Monoclinic Pt4Ni4Ge3V5 from first principles

This crystal was modelled from Pt4Ni4Ge3Si5 (Pm; itself made from NiSi by substitution) by replacing Si by V.

Method
PBEsol: plane-wave DFT (our DFT code), gave the structure
MACE-MPA-0: machine-learned potential, relaxed for itself
RPBE: plane-wave DFT (VASP), at the PBEsol geometry

Computing times, on virtual CPUs of a shared Intel Xeon (Granite Rapids) server
Method | k-points | One run
PBEsol (our DFT code) | 5×8×2 | 2.3 min on 16 CPUs
RPBE (VASP) | 5×8×2 | not given
MACE-MPA-0 | n/a | under 1 s on 1 CPU
One run is the wall time to compute the 16-atom cell from scratch, at fixed geometry with those k-points, plus any analysis of its bands, orbitals and charges, which differs between methods.

The cell's proportions changed by 45% as it relaxed. The density of states is a broadened average over interpolated bands, and can be 20% or more from the value at the Fermi level itself. The spins were started parallel, and another order may lie lower.

Structure
The crystal is monoclinic (Pm). Its primitive cell in POSCAR format:
Pt4Ni4Ge3V5
1.0
-4.6706 0 -0.1867
0 4.2702 0
-0.4124 0 -10.5574
V Ni Ge Pt
5 4 3 4
Direct
0.1337 0.5 0.6811
0.9276 0 0.8141
0.4124 0 0.9388
0.8524 0 0.3286
0.5654 0.5 0.0629
0.9613 0 0.571
0.0879 0.5 0.9338
0.5858 0.5 0.3236
0.0652 0.5 0.4151
0.6656 0.5 0.5574
0.0548 0.5 0.1826
0.356 0 0.4361
0.4436 0 0.6818
0.6046 0.5 0.8186
0.3862 0 0.1959
0.8972 0 0.0587

Properties
Property | PBEsol | MACE-MPA-0 | RPBE
Formation energy (eV/atom) | −0.334 | −0.316 | n/a
Spin moment per atom (μB) | 0.07 | n/a | 0.20
Volume per atom (Å³) | 13.14 | 13.58 | n/a
Bulk modulus (GPa) | n/a | 165 | n/a
Density of states within 0.4 eV of E_F (states/eV per atom) | 0.94 | n/a | 0.87

It has no band gap in PBEsol, and the states at the Fermi level are mainly V d.

Stability
At 0 K, MACE-MPA-0 finds no imaginary vibration in a supercell of 64 atoms.